CsBaHgSb (F-43m)

This crystal was modelled from KBaHgSb (F-43m) by replacing K by Cs.

How was it computed?
Structure relaxed by r2SCAN in the program VASP. Also run on that structure: the hybrid HSE06 (VASP). Relaxed separately: PBEsol (VASP) and the machine-learned potential PET-MAD-S 1.6+D3(BJ).

Computing times, on virtual CPUs of a shared Intel Xeon server
Method | k-points | One run
r2SCAN (VASP) | 6×6×6 | not given
PBEsol (VASP) | 6×6×6 | not given
MS2 (GPAW) | 6×6×6 | 3.7 min on 2 CPUs
HSE06 (VASP) | 3×3×3 | not given
PET-MAD-S 1.6+D3(BJ) | n/a | under 1 s on 1 CPU
One run is the wall time to compute the 4-atom cell from scratch, at fixed geometry with those k-points, plus any analysis of its bands, orbitals and charges, which differs between methods.

Spin-orbit coupling is left out of the properties listed below, though the crystal holds Hg and Sb.

What does the calculation predict?
Band gap (eV): r2SCAN gives 0.99, HSE06 gives 1.16, PBEsol gives 0.67
Formation energy (eV/atom): r2SCAN gives −0.730, PBEsol gives −0.595, PET-MAD-S 1.6+D3(BJ) gives −0.738
Volume per atom (Å³): r2SCAN gives 40.30, PBEsol gives 37.75, PET-MAD-S 1.6+D3(BJ) gives 39.49
Bulk modulus (GPa): PBEsol gives 23, PET-MAD-S 1.6+D3(BJ) gives 24
Harmonic-mean electron mass (m_e): r2SCAN gives 0.210, PBEsol gives 0.172
Harmonic-mean hole mass (m_e): r2SCAN gives 0.32, PBEsol gives 0.34
Shear modulus (GPa): PBEsol gives 12, PET-MAD-S 1.6+D3(BJ) gives 11

In r2SCAN the gap is indirect; the valence edge is mainly Sb p.

What is known of its stability?
At 0 K, r2SCAN finds no imaginary vibration at the zone centre, though PBEsol finds a vibration that is very soft or unstable.

Where are the atoms?
The crystal is cubic (F-43m). Its primitive cell in POSCAR format:
CsBaHgSb
1.0
0 4.3195 4.3195
4.3195 0 4.3195
4.3195 4.3195 0
Cs Sb Ba Hg
1 1 1 1
Direct
0 0 0
0.25 0.25 0.25
0.5 0.5 0.5
0.75 0.75 0.75